Relaxed structures: Hf2Ag

The Hf and Ag atoms of Hf2Ag were arranged in different patterns on the sites that they share. All patterns used one cell of 6 atoms, and the atoms and the lattice relaxed.

Hf2Ag (Fmmm), relaxed in PBEsol (VASP):
{"group": "Fmmm", "cell": {"a": 4.489, "b": 4.495, "c": 11.792}, "sites": [["Ag", "4a", 0, 0, 0], ["Hf", "8i", 0, 0, 0.3356]]}
